Crystal record: Sc4O4SSe (Pmmm)

Sc4O4SSe was built from Bi4O4SSe (P2/m; itself made from Bi2O2S by substitution) by replacing Bi by Sc.

VASP relaxed the cell in PBEsol, with PBE PAW potentials (O, S, Sc_sv, Se), a 520 eV cutoff, Gaussian smearing of 0.1 eV. A copy was also relaxed with the machine-learned potential MACE-MPA-0.

Computing times, on virtual CPUs of a shared server
Method | k-points | One run
PBEsol (VASP) | 8×8×3 | 3.9 min on 2 CPUs
MACE-MPA-0 | n/a | under 1 s on 1 CPU
One run is the wall time to compute the 10-atom cell from scratch, at fixed geometry with those k-points, plus any analysis of its bands, orbitals and charges, which differs between methods.

An atom moved by 0.9 Å as the cell relaxed, so its bonds may not be those that it was built with. The cell's proportions changed by 87% as it relaxed. The formation energy's elemental references include the S8 molecule.

The crystal is orthorhombic (Pmmm). Its primitive cell in POSCAR format:
Sc4O4SSe
1.0
3.771 0 1.1954
0 3.4958 0
4.0681 0 13.3493
O S Se Sc
4 1 1 4
Direct
0.5387 0 0.7307
0.4613 0 0.2693
0.9405 0.5 0.7797
0.0595 0.5 0.2203
0 0 0
0.5 0.5 0.5
0.3292 0.5 0.8354
0.6708 0.5 0.1646
0.1491 0 0.6755
0.8509 0 0.3245

Band gap (eV): PBEsol gives 1.99
Formation energy (eV/atom): PBEsol gives −3.065, MACE-MPA-0 gives −3.071
Volume per atom (Å³): PBEsol gives 15.90, MACE-MPA-0 gives 16.46
Bulk modulus (GPa): MACE-MPA-0 gives 93
Harmonic-mean hole mass (m_e): PBEsol gives 1.15

In PBEsol the gap is indirect; the valence edge is mainly Se p; the conduction edge is mainly Sc d.

At 0 K, MACE-MPA-0 finds it unstable, with imaginary vibration in a supercell of 40 atoms (down to 56i cm⁻¹).